Relaxed structures: Pd4Cu3In2

One point defect at a time was put into Pd4Cu3In2: Cu-on-Pd antisite (next to 6 Cu, 3 In and 3 Pd); Cu-on-In antisite. The perfect cell has 36 atoms. Its lattice was held, and the atoms relaxed.

Pd4Cu3In2 (C2/m), relaxed in PBEsol:
{"group": "C2/m", "cell": {"a": 8.24, "b": 4.03, "c": 8.151, "beta": 103.23}, "sites": [["Cu", "2a", 0, 0, 0], ["Cu", "4i", 0.1542, 0.5, 0.5505], ["In", "4i", 0.1781, 0.5, 0.2286], ["Pd", "4i", 0.0136, 0, 0.3365], ["Pd", "4i", 0.1616, 0.5, 0.8902]]}

A neutral Cu-on-Pd antisite (next to 6 Cu, 3 In and 3 Pd) in Pd4Cu3In2 (C2/m), 36-atom cell, relaxed in r2SCAN:
36
Lattice="0 -8.1358 0 8.2533 0 -0.137 -1.6684 -4.0679 8.0259" pbc="T T T"
Cu 4.135 -6.097 -0.059
Cu 4.135 -2.039 -0.059
Cu 0.014 -8.136 0.02
Pd 2.632 -8.136 0.826
Pd 6.761 -6.138 0.785
Pd 6.761 -1.998 0.785
Pd 2.6 -4.068 0.851
In 5.235 -4.068 1.743
In 5.219 -8.136 1.757
In 1.095 -6.13 1.815
In 1.095 -2.005 1.815
Pd 3.685 -6.096 2.637
Pd 3.685 -2.039 2.637
Cu -0.485 -8.136 2.733
Pd -0.424 -4.068 2.679
Cu 6.248 -6.119 3.474
Cu 6.248 -2.017 3.474
Cu 2.031 -8.136 3.553
Cu 2.103 -4.068 3.566
Cu 4.448 -8.136 4.331
Cu 4.477 -4.068 4.332
Cu 0.356 -10.156 4.38
Cu 0.356 -6.116 4.38
Pd 7.053 -8.136 5.119
Pd 7.024 -4.068 5.176
Pd 2.891 -10.169 5.267
Pd 2.891 -6.103 5.267
In 5.496 -10.16 6.07
In 5.496 -6.112 6.07
In 1.357 -4.068 6.149
In 1.366 -8.136 6.169
Pd -0.162 -10.166 7.121
Pd 3.978 -8.136 7.063
Pd -0.162 -6.105 7.121
Pd 3.978 -4.068 7.05
Cu 6.579 -8.136 7.879

A neutral Cu-on-Pd antisite (next to 6 Cu, 3 In and 3 Pd) in Pd4Cu3In2 (C2/m), 36-atom cell, relaxed in PBEsol:
36
Lattice="0 -8.0605 0 8.238 0 -0.1713 -1.6995 -4.0302 7.9717" pbc="T T T"
Cu 4.127 -6.041 -0.077
Cu 4.127 -2.02 -0.077
Cu 0.013 -8.06 0.017
Pd 6.738 -6.079 0.748
Pd 6.738 -1.982 0.748
Pd 2.617 -8.06 0.812
Pd 2.587 -4.03 0.835
In 5.196 -8.06 1.72
In 5.208 -4.03 1.706
In 1.076 -6.073 1.796
In 1.076 -1.987 1.796
Pd 3.656 -6.041 2.602
Pd 3.656 -2.019 2.602
Cu -0.504 -8.06 2.711
Pd -0.446 -4.03 2.661
Cu 6.217 -6.059 3.423
Cu 6.217 -2.002 3.423
Cu 2.016 -8.06 3.519
Cu 2.081 -4.03 3.53
Cu 0.339 -10.064 4.346
Cu 4.427 -8.06 4.278
Cu 0.339 -6.057 4.346
Cu 4.452 -4.03 4.279
Pd 7.026 -8.06 5.053
Pd 7 -4.03 5.106
Pd 2.873 -10.074 5.212
Pd 2.873 -6.047 5.212
In 5.467 -10.067 6
In 5.467 -6.054 6
In 1.345 -8.06 6.117
In 1.337 -4.03 6.098
Pd 3.946 -8.06 6.989
Pd 3.944 -4.03 6.979
Pd -0.186 -10.073 7.067
Pd -0.186 -6.048 7.067
Cu 6.534 -8.06 7.79

A neutral Cu-on-In antisite in Pd4Cu3In2 (C2/m), 36-atom cell, relaxed in r2SCAN:
36
Lattice="0 -8.1358 0 8.2533 0 -0.137 -1.6684 -4.0679 8.0259" pbc="T T T"
Pd 2.613 -8.136 0.829
Pd 6.731 -6.093 0.768
Pd 2.632 -4.068 0.765
Pd 6.731 -2.042 0.768
In 5.216 -8.136 1.74
In 1.108 -6.091 1.779
In 5.206 -4.068 1.763
In 1.108 -2.044 1.779
Pd -0.426 -8.136 2.67
Pd 3.679 -6.114 2.668
Pd -0.429 -4.068 2.704
Pd 3.679 -2.022 2.668
Cu 6.256 -6.113 3.491
Cu 2.107 -4.068 3.546
Cu 6.256 -2.023 3.491
Cu 2.056 -8.136 3.67
Cu 4.484 -8.136 4.349
Cu 0.388 -10.108 4.417
Cu 0.388 -6.163 4.417
Cu 4.448 -4.068 4.365
Pd 7.093 -8.136 5.187
Pd 7.016 -4.068 5.185
Pd 2.862 -10.125 5.305
Pd 2.862 -6.146 5.305
In 5.489 -10.143 6.08
Cu 1.362 -8.136 6.126
In 5.489 -6.129 6.08
In 1.356 -4.068 6.136
Pd -0.111 -10.119 7.073
Pd 3.887 -8.136 7.053
Pd -0.111 -6.153 7.073
Pd 3.971 -4.068 7.052
Cu 2.433 -10.149 7.942
Cu 6.576 -8.136 7.868
Cu 2.433 -6.123 7.942
Cu -1.645 -4.068 7.997

A neutral Cu-on-In antisite in Pd4Cu3In2 (C2/m), 36-atom cell, relaxed in PBEsol:
36
Lattice="0 -8.0605 0 8.238 0 -0.1713 -1.6995 -4.0302 7.9717" pbc="T T T"
Pd 6.71 -6.037 0.735
Pd 2.621 -4.03 0.75
Pd 6.71 -2.024 0.735
Pd 2.6 -8.06 0.812
In 5.19 -8.06 1.702
In 5.184 -4.03 1.729
In 1.091 -6.036 1.761
In 1.091 -2.025 1.761
Pd 3.652 -6.057 2.632
Pd 3.652 -2.004 2.632
Pd -0.449 -8.06 2.655
Pd -0.446 -4.03 2.69
Cu 6.226 -6.056 3.439
Cu 6.226 -2.005 3.439
Cu 2.088 -4.03 3.509
Cu 2.037 -8.06 3.626
Cu 4.459 -8.06 4.296
Cu 4.425 -4.03 4.313
Cu 0.37 -10.016 4.381
Cu 0.37 -6.105 4.381
Pd 7.067 -8.06 5.115
Pd 6.989 -4.03 5.116
Pd 2.843 -10.032 5.248
Pd 2.843 -6.089 5.248
In 5.459 -10.048 6.012
In 5.459 -6.073 6.012
Cu 1.34 -8.06 6.075
In 1.334 -4.03 6.083
Pd -0.138 -10.025 7.019
Pd 3.852 -8.06 6.982
Pd -0.138 -6.096 7.019
Pd 3.938 -4.03 6.979
Cu 6.529 -8.06 7.782
Cu 2.395 -10.055 7.87
Cu 2.395 -6.066 7.87
Cu -1.677 -4.03 7.944
